Relaxed structures: Pt4GeSi3

The amount of Ag in Pt4GeSi3 was varied, by putting it in place of one Pt atom (next to 2 Ge, 4 Pt and 4 Si) in cells of 32 and 16 atoms. In each cell the atoms and the lattice relaxed.

Ag substituting for Pt (next to 2 Ge, 4 Pt and 4 Si) in Pt4GeSi3 (P21/m), 6.25% Ag, relaxed in r2SCAN (VASP):
32
Lattice="0 -7.2681 0 8.2766 0 -0.0308 -0.4726 3.634 8.2782" pbc="T T T"
Si 5.2 -6.36 0.321
Si 5.169 -2.726 0.392
Si 0.366 -6.36 1.088
Si 0.331 -2.726 1.064
Pt 2.868 -6.36 1.223
Pt 6.977 -4.552 1.2
Pt 2.754 -2.726 1.167
Pt 6.977 -0.899 1.2
Pt 1.141 -4.542 2.757
Pt 5.151 -2.726 2.814
Pt 1.141 -0.909 2.757
Ag 5.251 0.909 2.817
Si 3.491 -4.498 3.048
Si 3.491 -0.953 3.048
Ge 6.98 -4.487 3.733
Ge 6.98 -0.964 3.733
Ge 0.879 -2.726 4.539
Ge 0.865 0.909 4.516
Si 4.256 -2.726 5.211
Si 4.229 0.909 5.262
Pt 6.611 0.909 5.413
Pt 2.636 -4.534 5.452
Pt 6.633 -2.726 5.492
Pt 2.636 -0.917 5.452
Pt 0.801 0.909 7.008
Pt 0.832 -2.726 7.073
Pt 5.025 -0.89 7.058
Pt 5.025 2.707 7.058
Si 7.461 -0.911 7.156
Si 7.461 2.728 7.156
Si 2.623 -0.913 7.875
Si 2.623 2.73 7.875

Ag substituting for Pt (next to 2 Ge, 4 Pt and 4 Si) in Pt4GeSi3 (P21/m), 6.25% Ag, relaxed in PBEsol (VASP):
32
Lattice="0 -7.2529 0 8.2207 0 -0.03 -0.4687 3.6265 8.2242" pbc="T T T"
Si 5.171 -6.346 0.318
Si 5.143 -2.72 0.381
Si 0.349 -6.346 1.081
Si 0.319 -2.72 1.06
Pt 2.849 -6.346 1.242
Pt 6.9 -4.54 1.187
Pt 2.747 -2.72 1.189
Pt 6.9 -0.9 1.187
Pt 1.126 -4.533 2.718
Pt 1.126 -0.907 2.718
Pt 5.142 -2.72 2.805
Ag 5.236 0.907 2.807
Si 3.483 -4.496 3.024
Si 3.483 -0.944 3.024
Ge 6.929 -4.478 3.718
Ge 6.929 -0.962 3.718
Ge 0.878 -2.72 4.498
Ge 0.858 0.907 4.475
Si 4.22 -2.72 5.186
Si 4.192 0.907 5.227
Pt 2.592 -4.525 5.408
Pt 2.592 -0.915 5.408
Pt 6.578 0.907 5.402
Pt 6.601 -2.72 5.479
Pt 0.856 -2.72 7.03
Pt 4.983 -0.89 6.986
Pt 0.831 0.907 6.97
Pt 4.983 2.703 6.986
Si 7.422 -0.906 7.104
Si 7.422 2.719 7.104
Si 2.596 -0.911 7.832
Si 2.596 2.724 7.832

Ag substituting for Pt (next to 2 Ge, 4 Pt and 4 Si) in Pt4GeSi3 (P21/m), 12.5% Ag, relaxed in r2SCAN (VASP):
16
Lattice="0 -3.6322 0 -8.3274 0 0.059 0.5034 0 -8.3065" pbc="T T T"
Si -2.6 -2.724 -7.936
Si -7.46 -2.724 -7.18
Pt -4.972 -2.724 -7.056
Pt -0.788 -0.908 -7.09
Pt -6.698 -0.908 -5.5
Ag -2.566 -2.724 -5.448
Si -4.37 -0.908 -5.158
Ge -0.772 -0.908 -4.529
Ge -6.96 -2.724 -3.701
Si -3.597 -2.724 -2.983
Pt -1.207 -2.724 -2.836
Pt -5.217 -0.908 -2.737
Pt -7.058 -2.724 -1.182
Pt -2.782 -0.908 -1.203
Si -0.347 -0.908 -1.106
Si -5.199 -0.908 -0.337

Ag substituting for Pt (next to 2 Ge, 4 Pt and 4 Si) in Pt4GeSi3 (P21/m), 12.5% Ag, relaxed in PBEsol (VASP):
16
Lattice="0 -3.6246 0 -8.2687 0 0.0611 0.5025 0 -8.2483" pbc="T T T"
Si -2.575 -2.718 -7.88
Si -7.417 -2.718 -7.126
Pt -4.93 -2.718 -6.975
Pt -0.81 -0.906 -7.045
Pt -6.652 -0.906 -5.483
Ag -2.523 -2.718 -5.4
Si -4.315 -0.906 -5.123
Ge -0.769 -0.906 -4.489
Ge -6.906 -2.718 -3.687
Si -3.581 -2.718 -2.961
Pt -1.186 -2.718 -2.79
Pt -5.206 -0.906 -2.726
Pt -6.975 -2.718 -1.166
Pt -2.773 -0.906 -1.215
Si -0.334 -0.906 -1.108
Si -5.177 -0.906 -0.325
